Li2HgSiSe4 (Aem2)

Li2HgSiSe4 was derived from Cu2HgSiSe4 (I-42m) by replacing Cu by Li, then rearranging the Li and Hg atoms into a pattern of space group Aem2.

Our DFT code relaxed the cell in HSE06, with our DFT code's soft PAW datasets, plane waves to 420 eV, Gaussian smearing of 0.02 eV. A copy was also relaxed with r2SCAN (our DFT code) and the machine-learned potential PET-OMAD-S.

Computing times, on virtual CPUs of a shared AMD EPYC server
Method | k-points | One run
HSE06 (our DFT code) | 4×4×3 | 2 min on 4 CPUs
r2SCAN (our DFT code) | 4×4×3 | 2.3 min on 1 CPU
SCAN+rVV10 (VASP) | 4×4×3 | not given
HISS (our DFT code) | 2×2×2 | 86 s on 1 CPU
PET-OMAD-S | n/a | under 1 s on 1 CPU
One run is the wall time to compute the 16-atom cell from scratch, at fixed geometry with those k-points, plus any analysis of its bands, orbitals and charges, which differs between methods.

Spin-orbit coupling is left out of the properties listed below, though the crystal holds Hg.

Property | HSE06 | r2SCAN | PET-OMAD-S
Band gap (eV) | 2.68 | 2.11 | n/a
Formation energy (eV/atom) | −0.832 | −0.836 | −0.710
Volume per atom (Å³) | 24.42 | 24.43 | 23.89
Bulk modulus (GPa) | n/a | n/a | 34
Harmonic-mean electron mass (m_e) | n/a | 0.276 | n/a
Harmonic-mean hole mass (m_e) | n/a | 0.97 | n/a

In HSE06 the gap is direct in this ordered cell.

At 0 K, PBEsol in our DFT code finds no imaginary vibration at the zone centre. In HSE06 another ordering, of space group C2, lies 6 meV/atom lower.

Orthorhombic, Aem2 (No. 39), with a = 8.383 Å, b = 8.413 Å, c = 11.082 Å
Si 4c (0.252, 1/4, 0.2490)
Li 4b (1/2, 0, 0.0085), 4c (0.725, 1/4, 0.2502)
Hg 4a (0, 0, 0.4920)
Se 8d (0.263, 0.025, 0.3644), 4c (0.463, 1/4, 0.1262), 4c (0.013, 1/4, 0.1453)

Li has 4 Se at 2.49 to 2.68 Å; Si has 4 Se at 2.24 to 2.31 Å; Hg has 4 Se at 2.63 to 2.71 Å.